Relaxed structures: NaAgF6

A uniaxial stress strained NaAgF6 along [1-100]. Positive strain is tensile. Indices refer to the conventional cell of the ordered crystal (R-3). The atoms and the rest of the lattice relaxed, so that the only stress is the imposed one.

NaAgF6 (R-3), -1% uniaxial strain along [1-100], relaxed in r2SCAN (our DFT code) (doubtful: two programs disagree under PBEsol):
{"group": "P-1", "cell": {"a": 5.09, "b": 5.09, "c": 5.686, "alpha": 63.74, "beta": 64.06, "gamma": 60.71}, "sites": [["Ag", "1h", 0.5, 0.5, 0.5], ["F", "2i", 0.1172, 0.7109, 0.725], ["F", "2i", 0.2849, 0.5516, 0.2738], ["F", "2i", 0.4472, 0.1134, 0.726], ["Na", "1a", 0, 0, 0]]}

NaAgF6 (R-3), -1% uniaxial strain along [1-100], relaxed in PBEsol (our DFT code) (doubtful: two programs disagree under PBEsol):
{"group": "P-1", "cell": {"a": 5.224, "b": 5.225, "c": 5.724, "alpha": 63.43, "beta": 63.14, "gamma": 60.65}, "sites": [["Ag", "1h", 0.5, 0.5, 0.5], ["F", "2i", 0.1225, 0.4426, 0.7257], ["F", "2i", 0.2936, 0.874, 0.2749], ["F", "2i", 0.4437, 0.7104, 0.726], ["Na", "1a", 0, 0, 0]]}

NaAgF6 (R-3), -1% uniaxial strain along [1-100], relaxed in LDA (SIESTA):
{"group": "P-1", "cell": {"a": 4.859, "b": 4.862, "c": 5.514, "alpha": 64.46, "beta": 64.02, "gamma": 60.81}, "sites": [["Ag", "1h", 0.5, 0.5, 0.5], ["F", "2i", 0.0792, 0.4799, 0.7331], ["F", "2i", 0.2976, 0.9137, 0.2659], ["F", "2i", 0.4783, 0.7119, 0.7322], ["Na", "1a", 0, 0, 0]]}

NaAgF6 (R-3), +1% uniaxial strain along [1-100], relaxed in r2SCAN (our DFT code) (doubtful: two programs disagree under PBEsol):
{"group": "P-1", "cell": {"a": 5.108, "b": 5.158, "c": 5.675, "alpha": 90.23, "beta": 116.47, "gamma": 119.68}, "sites": [["Ag", "1g", 0, 0.5, 0.5], ["F", "2i", 0.1603, 0.4462, 0.2728], ["F", "2i", 0.1724, 0.2882, 0.7263], ["F", "2i", 0.4365, 0.8815, 0.7261], ["Na", "1a", 0, 0, 0]]}

NaAgF6 (R-3), +1% uniaxial strain along [1-100], relaxed in PBEsol (our DFT code) (doubtful: two programs disagree under PBEsol):
{"group": "P-1", "cell": {"a": 5.249, "b": 5.296, "c": 5.714, "alpha": 90.22, "beta": 117.1, "gamma": 119.69}, "sites": [["Ag", "1g", 0, 0.5, 0.5], ["F", "2i", 0.1502, 0.4402, 0.2731], ["F", "2i", 0.1667, 0.2925, 0.7264], ["F", "2i", 0.4324, 0.8717, 0.726], ["Na", "1a", 0, 0, 0]]}

NaAgF6 (R-3), +1% uniaxial strain along [1-100], relaxed in LDA (SIESTA):
{"group": "P-1", "cell": {"a": 4.866, "b": 4.916, "c": 5.494, "alpha": 90.35, "beta": 115.96, "gamma": 119.53}, "sites": [["Ag", "1g", 0, 0.5, 0.5], ["F", "2i", 0.1891, 0.4794, 0.2665], ["F", "2i", 0.211, 0.2933, 0.7336], ["F", "2i", 0.4362, 0.9145, 0.7346], ["Na", "1a", 0, 0, 0]]}

NaAgF6 (R-3), +2% uniaxial strain along [1-100], relaxed in r2SCAN (our DFT code) (doubtful: two programs disagree under PBEsol):
{"group": "P-1", "cell": {"a": 5.089, "b": 5.19, "c": 5.645, "alpha": 90.46, "beta": 116.25, "gamma": 119.32}, "sites": [["Ag", "1g", 0, 0.5, 0.5], ["F", "2i", 0.1618, 0.4457, 0.272], ["F", "2i", 0.172, 0.289, 0.7267], ["F", "2i", 0.4342, 0.8774, 0.7262], ["Na", "1a", 0, 0, 0]]}

NaAgF6 (R-3), +2% uniaxial strain along [1-100], relaxed in PBEsol (our DFT code) (doubtful: two programs disagree under PBEsol):
{"group": "P-1", "cell": {"a": 5.239, "b": 5.334, "c": 5.685, "alpha": 63.09, "beta": 63.06, "gamma": 60.6}, "sites": [["Ag", "1h", 0.5, 0.5, 0.5], ["F", "2i", 0.1276, 0.7062, 0.7271], ["F", "2i", 0.2885, 0.5612, 0.272], ["F", "2i", 0.437, 0.1322, 0.726], ["Na", "1a", 0, 0, 0]]}

NaAgF6 (R-3), +2% uniaxial strain along [1-100], relaxed in LDA (SIESTA):
{"group": "P-1", "cell": {"a": 4.84, "b": 4.935, "c": 5.464, "alpha": 90.71, "beta": 115.66, "gamma": 118.92}, "sites": [["Ag", "1g", 0, 0.5, 0.5], ["F", "2i", 0.1932, 0.4804, 0.2666], ["F", "2i", 0.2095, 0.292, 0.7332], ["F", "2i", 0.4315, 0.9091, 0.7362], ["Na", "1a", 0, 0, 0]]}

NaAgF6 (R-3), +2% uniaxial strain along [1-100], other dimensions held, relaxed in r2SCAN (our DFT code) (doubtful: two programs disagree under PBEsol):
{"group": "P-1", "cell": {"a": 5.123, "b": 5.201, "c": 5.712, "alpha": 63.21, "beta": 63.36, "gamma": 60.49}, "sites": [["Ag", "1h", 0.5, 0.5, 0.5], ["F", "2i", 0.1163, 0.4421, 0.725], ["F", "2i", 0.2892, 0.8788, 0.2741], ["F", "2i", 0.4432, 0.7097, 0.7269], ["Na", "1a", 0, 0, 0]]}

NaAgF6 (R-3), +2% uniaxial strain along [1-100], other dimensions held, relaxed in PBEsol (our DFT code) (doubtful: two programs disagree under PBEsol):
{"group": "P-1", "cell": {"a": 5.261, "b": 5.34, "c": 5.75, "alpha": 62.62, "beta": 62.77, "gamma": 60.49}, "sites": [["Ag", "1h", 0.5, 0.5, 0.5], ["F", "2i", 0.1266, 0.4358, 0.7246], ["F", "2i", 0.2929, 0.8687, 0.2742], ["F", "2i", 0.4371, 0.7055, 0.727], ["Na", "1a", 0, 0, 0]]}

NaAgF6 (R-3), +2% uniaxial strain along [1-100], other dimensions held, relaxed in LDA (SIESTA):
{"group": "P-1", "cell": {"a": 4.89, "b": 4.964, "c": 5.534, "alpha": 63.63, "beta": 63.78, "gamma": 60.49}, "sites": [["Ag", "1h", 0.5, 0.5, 0.5], ["F", "2i", 0.0808, 0.4776, 0.7313], ["F", "2i", 0.2987, 0.913, 0.266], ["F", "2i", 0.4766, 0.7026, 0.7348], ["Na", "1a", 0, 0, 0]]}
